Relaxed structures: Ni2Zn3Si

One point defect at a time was put into Ni2Zn3Si: Ni vacancy; Zn vacancy; N interstitial. The perfect cell has 24 atoms. Its lattice was held, and the atoms relaxed.

Ni2Zn3Si (Fd-3m), relaxed in PBE (VASP):
{"group": "Fd-3m", "origin": 2, "cell": {"a": 10.74}, "sites": [["Ni", "32e", 0.0387, 0.0387, 0.2113], ["Si", "16c", 0, 0, 0], ["Zn", "48f", 0.0617, 0.375, 0.875]]}

A neutral Ni vacancy in Ni2Zn3Si (Fd-3m), 24-atom cell, relaxed in PBE (VASP):
{"group": "R3m", "cell": {"a": 7.594, "c": 18.602}, "sites": [["Ni", "3a", 0, 0, 0.8366], ["Ni", "9b", 0.1035, 0.5517, 0.3874], ["Ni", "9b", 0.219, 0.4379, 0.1932], ["Si", "3a", 0, 0, 0.6232], ["Si", "9b", 0.0014, 0.5007, 0.1248], ["Zn", "9b", 0.0801, 0.54, 0.7295], ["Zn", "9b", 0.0916, 0.5458, 0.9809], ["Zn", "9b", 0.2081, 0.4162, 0.6044], ["Zn", "9b", 0.2091, 0.4183, 0.8553]]}

A neutral Zn vacancy in Ni2Zn3Si (Fd-3m), 24-atom cell, relaxed in PBE (VASP):
{"group": "Imm2", "cell": {"a": 7.594, "b": 7.594, "c": 10.74}, "sites": [["Ni", "4c", 0.1698, 0.5, 0.6645], ["Ni", "4c", 0.1725, 0, 0.5876], ["Ni", "4d", 0, 0.1724, 0.4166], ["Ni", "4d", 0, 0.3295, 0.8382], ["Si", "4c", 0.2436, 0, 0.3711], ["Si", "4d", 0, 0.2501, 0.6269], ["Zn", "2a", 0, 0, 0.815], ["Zn", "2b", 0, 0.5, 0.0629], ["Zn", "2b", 0, 0.5, 0.4335], ["Zn", "8e", 0.1816, 0.3028, 0.2463], ["Zn", "8e", 0.1837, 0.1811, 0.0018]]}

A neutral N interstitial in Ni2Zn3Si (Fd-3m), 24-atom cell, relaxed in PBE (VASP):
{"group": "R3m", "cell": {"a": 7.594, "c": 18.602}, "sites": [["N", "3a", 0, 0, 0.6862], ["Ni", "3a", 0, 0, 0.1649], ["Ni", "3a", 0, 0, 0.5862], ["Ni", "9b", 0.1032, 0.5516, 0.1424], ["Ni", "9b", 0.2183, 0.4365, 0.9476], ["Si", "3a", 0, 0, 0.38], ["Si", "9b", 0.0028, 0.5014, 0.8759], ["Zn", "9b", 0.0851, 0.5426, 0.4806], ["Zn", "9b", 0.0892, 0.5446, 0.7302], ["Zn", "9b", 0.1879, 0.3759, 0.3552], ["Zn", "9b", 0.2106, 0.4212, 0.6029]]}
